Crystal record: Co3NiCu3 (Imm2)

The starting structure is that of Cu (Fm-3m), with 1/7 of the Cu replaced by Ni and 3/7 of the Cu replaced by Co in one ordered arrangement.

Method
Structure relaxed by PBEsol in a DFT program. Relaxed separately: the machine-learned potential PET-OMat-S and r2SCAN.

Computing times, on virtual CPUs of a shared AMD EPYC server
Method | k-points | One run
PBEsol | 15×15×15 | 3.7 min on 8 CPUs
r2SCAN | 15×15×15 | 1.7 min on 16 CPUs
PET-OMat-S | n/a | under 1 s on 1 CPU
PBEsol+DMFT (w2dynamics) | 14×14×14 | not given
One run is the wall time to compute the 7-atom cell from scratch, at fixed geometry with those k-points, plus any analysis of its bands, orbitals and charges, which differs between methods. DMFT's k-points and times are for primitive cells, which can have fewer atoms, and one run covers its bands and all the iterations of its loop.

Bulk Co3NiCu3 was computed with parallel spins. At its relaxed geometry under PBEsol, one antiparallel start ends within 15 meV per magnetic atom, so the true order is left open.

Structure
data_Co3NiCu3
_symmetry_space_group_name_H-M 'Imm2'
_symmetry_Int_Tables_number 44
_cell_length_a 2.48
_cell_length_b 3.485
_cell_length_c 17.463
_cell_angle_alpha 90
_cell_angle_beta 90
_cell_angle_gamma 90
loop_
_atom_site_label
_atom_site_fract_x
_atom_site_fract_y
_atom_site_fract_z
Co1 0 0 0.5735
Co2 0 0 0.1424
Co3 0 0 0.7088
Ni1 0 0 0.0035
Cu1 0 0 0.2842
Cu2 0 0 0.8572
Cu3 0 0 0.4304

Stability
At 0 K, PBEsol finds no imaginary vibration at the zone centre. In PBEsol it is unstable against its elements.

Properties
Formation energy (eV/atom): PBEsol gives 0.052, PET-OMat-S gives 0.048, r2SCAN gives 0.047
Spin moment per atom (μB): PBEsol gives 0.76, r2SCAN gives 0.87
Volume per atom (Å³): PBEsol gives 10.78, PET-OMat-S gives 11.24, r2SCAN gives 11.03
Bulk modulus (GPa): PBEsol gives 203, PET-OMat-S gives 170, r2SCAN gives 189

It has no band gap in PBEsol, and the states at the Fermi level are mainly Co d. Dynamical mean-field theory (PBEsol+DMFT in w2dynamics; U = 7.3 eV and J = 0.88 eV on Co d; U = 8.5 eV and J = 0.93 eV on Ni d) describes the paramagnet at 600 K. Such results depend on U and J. The paramagnet is a Fermi liquid. It has a mass enhancement of 2.3 and unscreened d moments of up to 0.9 μB.